Relaxed structures: Co2CuAl2

Films of Co2CuAl2 with (110) faces were cut to different thicknesses. Each has the bulk's composition, and bare surfaces. Indices refer to the conventional cell of the ordered crystal (I4/mmm). The in-plane lattice was held at the bulk's, and all atoms relaxed.

The (110) surface of Co2CuAl2 (I4/mmm), 4.0 Å film, spin-polarized, relaxed in PBEsol (VASP):
10
Lattice="3.9911 0 0 -1.9956 7.4378 0 0 0 14.9956" pbc="T T F"
Al 0 1.588 6.376
Al 1.996 5.85 6.376
Cu 1.996 0 6.509
Co 1.996 3 6.645
Co 0 4.437 6.645
Co 0 3 8.351
Co 1.996 4.437 8.351
Cu 0 0 8.486
Al 1.996 1.588 8.62
Al 0 5.85 8.62

The (110) surface of Co2CuAl2 (I4/mmm), 6.0 Å film, spin-polarized, relaxed in PBEsol (VASP):
15
Lattice="3.9911 0 0 -1.9956 7.4378 0 0 0 16.9912" pbc="T T F"
Al 0 1.647 6.358
Al 1.996 5.791 6.358
Cu 1.996 0 6.459
Co 1.996 3.043 6.662
Co 0 4.395 6.662
Cu 0 0 8.496
Al 1.996 1.517 8.496
Co 0 2.993 8.496
Co 1.996 4.445 8.496
Al 0 5.921 8.496
Co 1.996 3.043 10.329
Co 0 4.395 10.329
Cu 1.996 0 10.532
Al 0 1.647 10.633
Al 1.996 5.791 10.633

The (110) surface of Co2CuAl2 (I4/mmm), 8.0 Å film, spin-polarized, relaxed in PBEsol (VASP):
20
Lattice="3.9911 0 0 -1.9956 7.4378 0 0 0 18.9868" pbc="T T F"
Al 0 1.689 6.352
Al 1.996 5.749 6.352
Cu 1.996 0 6.493
Co 1.996 3.062 6.671
Co 0 4.375 6.671
Cu 0 0 8.382
Al 1.996 1.542 8.49
Co 0 3.003 8.543
Co 1.996 4.435 8.543
Al 0 5.896 8.49
Co 1.996 3.003 10.443
Co 0 4.435 10.443
Al 0 1.542 10.497
Al 1.996 5.896 10.497
Cu 1.996 0 10.605
Co 0 3.062 12.315
Co 1.996 4.375 12.315
Cu 0 0 12.494
Al 1.996 1.689 12.635
Al 0 5.749 12.635
